Trigonal TaIrCuNi3 from first principles

This crystal was modelled from TaRhCu4 (F-43m) by replacing Rh by Ir, then replacing 75% of the Cu by Ni in an ordered pattern.

r2SCAN: meta-GGA DFT (our DFT code), gave the structure
HSE06: hybrid DFT (our DFT code), relaxed for itself
SevenNet-l3i5: machine-learned potential, relaxed for itself

Computing times, on virtual CPUs of a shared AMD EPYC server
Method | k-points | One run
r2SCAN (our DFT code) | 10×10×10 | 93 s on 1 CPU
r2SCAN (VASP) | 10×10×10 | not given
LAK (VASP) | 10×10×10 | not given
MS-PBEl (VASP) | 10×10×10 | not given
HSE06 (our DFT code) | 8×8×8 | 48 s on 6 CPUs
SevenNet-l3i5 | n/a | under 1 s on 1 CPU
One run is the wall time to compute the 6-atom cell from scratch, at fixed geometry with those k-points, plus any analysis of its bands, orbitals and charges, which differs between methods.

The properties listed below are for a state with no moment on Ni. HSE06 tends to make a metal's bands too wide and its moments too large, so a GGA is often nearer to measurement. The density of states is a broadened average over interpolated bands, and can be 20% or more from the value at the Fermi level itself.

The crystal is trigonal, R3m (No. 160, hexagonal axes), with a = 4.684 Å, c = 11.438 Å. Its sites are Ni 9b (0.1671, 0.3342, 0.2089); Cu 3a (0, 0, 0.3761); Ir 3a (0, 0, 0.7496); Ta 3a (0, 0, 0.9974).

Property | r2SCAN | HSE06 | SevenNet-l3i5
Formation energy (eV/atom) | −0.255 | −0.169 | −0.253
Volume per atom (Å³) | 12.07 | 12.05 | 12.36
Bulk modulus (GPa) | n/a | 258 | 202
Density of states within 0.4 eV of E_F (states/eV per atom) | 0.89 | 0.53 | n/a
Shear modulus (GPa) | n/a | 113 | 63
Debye temperature from elasticity (K) | n/a | 412 | 310

It has no band gap in r2SCAN. It has none in HSE06 either.

At 0 K, PBEsol in our DFT code finds no imaginary vibration at the zone centre. Its r2SCAN energy of mixing from TaIrCu4 and TaIrNi4 in the F-43m structure is +14 meV/atom.